Relaxed structures: Sr2Zn3Al4Si

In Sr2Zn3Al4Si, every Zn atom was replaced by Li or Ga. Each began in the structure of Sr2Zn3Al4Si, and the atoms and the lattice relaxed within its symmetry.

Sr2Li3Al4Si (P-4m2), relaxed in PBEsol:
{"group": "P-4m2", "cell": {"a": 4.212, "c": 11.952}, "sites": [["Al", "1c", 0.5, 0.5, 0.5], ["Al", "1d", 0, 0, 0.5], ["Al", "2g", 0, 0.5, 0.872], ["Li", "1a", 0, 0, 0], ["Li", "2g", 0, 0.5, 0.6427], ["Si", "1b", 0.5, 0.5, 0], ["Sr", "2g", 0, 0.5, 0.2476]]}

Sr2Ga3Al4Si (P-4m2), relaxed in PBEsol:
{"group": "P-4m2", "cell": {"a": 4.417, "c": 10.598}, "sites": [["Al", "1c", 0.5, 0.5, 0.5], ["Al", "1d", 0, 0, 0.5], ["Al", "2g", 0, 0.5, 0.8748], ["Ga", "1a", 0, 0, 0], ["Ga", "2g", 0, 0.5, 0.6359], ["Si", "1b", 0.5, 0.5, 0], ["Sr", "2g", 0, 0.5, 0.243]]}

Sr2Li3Al4Si (P-4m2), held on the lattice of Sr2Zn3Al4Si, relaxed in r2SCAN:
{"group": "P-4m2", "cell": {"a": 4.308, "c": 11.012}, "sites": [["Al", "1c", 0.5, 0.5, 0.5], ["Al", "1d", 0, 0, 0.5], ["Al", "2g", 0, 0.5, 0.8713], ["Li", "1a", 0, 0, 0], ["Li", "2g", 0, 0.5, 0.6359], ["Si", "1b", 0.5, 0.5, 0], ["Sr", "2g", 0, 0.5, 0.2484]]}

Sr2Li3Al4Si (P-4m2), held on the lattice of Sr2Zn3Al4Si, relaxed in PBEsol:
{"group": "P-4m2", "cell": {"a": 4.279, "c": 10.906}, "sites": [["Al", "1c", 0.5, 0.5, 0.5], ["Al", "1d", 0, 0, 0.5], ["Al", "2g", 0, 0.5, 0.8697], ["Li", "1a", 0, 0, 0], ["Li", "2g", 0, 0.5, 0.6357], ["Si", "1b", 0.5, 0.5, 0], ["Sr", "2g", 0, 0.5, 0.2479]]}
